Relaxed structures: Fe4PtNi

Biaxial strain was applied to Fe4PtNi in the (0001) plane. Positive strain is tensile. The atoms and the rest of the lattice relaxed, so that the only stress is the imposed one.

Fe4PtNi (P6/mmm), spin-polarized, relaxed in OFR2 (VASP):
{"group": "P6/mmm", "cell": {"a": 4.052, "c": 4.927}, "sites": [["Fe", "4h", "1/3", "2/3", 0.2425], ["Ni", "1a", 0, 0, 0], ["Pt", "1b", 0, 0, 0.5]]}

Fe4PtNi (P6/mmm), spin-polarized, relaxed in r2SCAN+rVV10 (VASP) (doubtful):
{"group": "P6/mmm", "cell": {"a": 4.142, "c": 4.958}, "sites": [["Fe", "4h", "1/3", "2/3", 0.2442], ["Ni", "1a", 0, 0, 0], ["Pt", "1b", 0, 0, 0.5]]}

Fe4PtNi (P6/mmm), -2% biaxial strain in the (0001) plane, spin-polarized, relaxed in PBEsol (VASP) (doubtful):
{"group": "P6/mmm", "cell": {"a": 3.93, "c": 4.968}, "sites": [["Fe", "4h", "1/3", "2/3", 0.2391], ["Ni", "1a", 0, 0, 0], ["Pt", "1b", 0, 0, 0.5]]}

Fe4PtNi (P6/mmm), -1% biaxial strain in the (0001) plane, spin-polarized, relaxed in PBEsol (VASP) (doubtful):
{"group": "P6/mmm", "cell": {"a": 3.97, "c": 4.944}, "sites": [["Fe", "4h", "1/3", "2/3", 0.2411], ["Ni", "1a", 0, 0, 0], ["Pt", "1b", 0, 0, 0.5]]}

Fe4PtNi (P6/mmm), +1% biaxial strain in the (0001) plane, spin-polarized, relaxed in PBEsol (VASP) (doubtful):
{"group": "P6/mmm", "cell": {"a": 4.05, "c": 4.907}, "sites": [["Fe", "4h", "1/3", "2/3", 0.2434], ["Ni", "1a", 0, 0, 0], ["Pt", "1b", 0, 0, 0.5]]}

Fe4PtNi (P6/mmm), +2% biaxial strain in the (0001) plane, spin-polarized, relaxed in PBEsol (VASP) (doubtful):
{"group": "P6/mmm", "cell": {"a": 4.09, "c": 4.892}, "sites": [["Fe", "4h", "1/3", "2/3", 0.2442], ["Ni", "1a", 0, 0, 0], ["Pt", "1b", 0, 0, 0.5]]}

Fe4PtNi (P6/mmm), +2% biaxial strain in the (0001) plane, spin-polarized, relaxed in OFR2 (VASP):
{"group": "P6/mmm", "cell": {"a": 4.132, "c": 4.903}, "sites": [["Fe", "4h", "1/3", "2/3", 0.2443], ["Ni", "1a", 0, 0, 0], ["Pt", "1b", 0, 0, 0.5]]}

Fe4PtNi (P6/mmm), +2% biaxial strain in the (0001) plane, spin-polarized, relaxed in r2SCAN+rVV10 (VASP) (doubtful):
{"group": "P6/mmm", "cell": {"a": 4.226, "c": 4.926}, "sites": [["Fe", "4h", "1/3", "2/3", 0.2461], ["Ni", "1a", 0, 0, 0], ["Pt", "1b", 0, 0, 0.5]]}

Fe4PtNi (P6/mmm), +2% biaxial strain in the (0001) plane, other dimensions held, spin-polarized, relaxed in PBEsol (VASP) (doubtful):
{"group": "P6/mmm", "cell": {"a": 4.09, "c": 4.925}, "sites": [["Fe", "4h", "1/3", "2/3", 0.2441], ["Ni", "1a", 0, 0, 0], ["Pt", "1b", 0, 0, 0.5]]}
